Monoclinic Y3LuGa2B2 from first principles

This crystal was built from YB (Cmcm) by replacing 25% of the Y by Lu in an ordered pattern, then replacing 50% of the B by Ga in an ordered pattern.

We optimised the atoms and lattice with plane-wave r2SCAN in our DFT code, keeping the symmetry. For comparison we relaxed it with the hybrid HSE06 (our DFT code) and PBEsol (our DFT code).

Computing times, on virtual CPUs of a shared AMD EPYC server
Method | k-points | One run
r2SCAN (our DFT code) | 8×8×6 | 2.2 min on 1 CPU
PBEsol (our DFT code) | 8×8×6 | 86 s on 1 CPU
LAK (VASP) | 8×8×6 | not given
HSE06 (our DFT code) | 7×7×5 | 74 s on 6 CPUs
One run is the wall time to compute the 8-atom cell from scratch, at fixed geometry with those k-points, plus any analysis of its bands, orbitals and charges, which differs between methods.

The cell's proportions changed by 43% as it relaxed. HSE06 tends to make a metal's bands too wide and its moments too large, so a GGA is often nearer to measurement. The density of states is a broadened average over interpolated bands, and can be 20% or more from the value at the Fermi level itself.

The crystal is monoclinic (Cm). Its primitive cell in JSON:
{"lattice_angstrom": [[0.5589, -5.5413, 0.0013], [-5.5694, 0.012, -0.0013], [1.5337, -1.3898, -5.1306]], "species": ["Ga", "Ga", "B", "B", "Lu", "Y", "Y", "Y"], "fractional": [[0.3448, 0.9052, 0.12], [0.8481, 0.4019, 0.1104], [0.6573, 0.0905, 0.8627], [0.1595, 0.5927, 0.8627], [0.1953, 0.0547, 0.7319], [0.6917, 0.5583, 0.7244], [0.802, 0.9487, 0.2939], [0.3013, 0.448, 0.2939]]}

Property | r2SCAN | HSE06 | PBEsol
Formation energy (eV/atom) | −0.417 | −0.398 | −0.359
Volume per atom (Å³) | 19.79 | 19.89 | 19.16
Bulk modulus (GPa) | n/a | n/a | 87
Density of states within 0.4 eV of E_F (states/eV per atom) | 0.58 | 0.44 | 0.74
Shear modulus (GPa) | n/a | n/a | 59
Debye temperature from elasticity (K) | n/a | n/a | 369

It has no band gap in r2SCAN. It has none in HSE06 either. The machine-learned potential MACE-MPA-0 disagrees on the shear modulus, giving 42 GPa.

At 0 K, r2SCAN finds no imaginary vibration at the zone centre.